Computed properties of SrPdZnAl2 (I4mm)

This crystal was derived from SrPtZnAl2 (I4mm) by replacing Pt by Pd.

How was it computed?
The geometry is from r2SCAN (our DFT code, 500 eV cutoff) under symmetry constraints. Values from the hybrid HSE06 (our DFT code) and PBEsol (our DFT code) follow a separate relaxation.

Computing times, on virtual CPUs of a shared AMD EPYC server
Method | k-points | One run
r2SCAN (our DFT code) | 9×9×9 | 62 s on 1 CPU
r2SCAN (GPAW) | 9×9×9 | not given
PBEsol (our DFT code) | 9×9×9 | 34 s on 1 CPU
SCAN (VASP) | 9×9×9 | not given
r2SCAN-L (VASP) | 9×9×9 | not given
HSE06 (our DFT code) | 7×7×7 | 39 s on 4 CPUs
HSEsol (our DFT code) | 7×7×7 | 35 s on 4 CPUs
One run is the wall time to compute the 5-atom cell from scratch, at fixed geometry with those k-points, plus any analysis of its bands, orbitals and charges, which differs between methods.

HSE06 tends to make a metal's bands too wide and its moments too large, so a GGA is often nearer to measurement. The density of states is a broadened average over interpolated bands, and can be 20% or more from the value at the Fermi level itself.

Where are the atoms?
The crystal is tetragonal (I4mm). Its primitive cell in JSON:
{"lattice_angstrom": [[0.0, -4.2778, 0.0], [-4.2778, 0.0, 0.0], [2.1389, -2.1389, -5.5694]], "species": ["Al", "Al", "Zn", "Sr", "Pd"], "fractional": [[0.7505, 0.7495, 0.4989], [0.2505, 0.2495, 0.4989], [0.61, 0.39, 0.7801], [0.9999, 0.0001, 0.0001], [0.3708, 0.6292, 0.2583]]}

What is known of its stability?
At 0 K, r2SCAN finds no imaginary vibration at the zone centre.

What does the calculation predict?
Property | Method and value
Formation energy (eV/atom) | r2SCAN gives −0.539, HSE06 gives −0.550, PBEsol gives −0.504
Volume per atom (Å³) | r2SCAN gives 20.38, HSE06 gives 20.75, PBEsol gives 19.96
Bulk modulus (GPa) | HSE06 gives 64, PBEsol gives 71
Density of states at E_F (states/eV per atom) | r2SCAN gives 0.49, HSE06 gives 0.43, PBEsol gives 0.53
Shear modulus (GPa) | HSE06 gives 31, PBEsol gives 32
Debye temperature from elasticity (K) | HSE06 gives 299, PBEsol gives 304

It has no band gap in r2SCAN. It has none in HSE06 or HSEsol either. RPA@r2SCAN in the program VASP has no result, as it didn't converge within the allowed steps.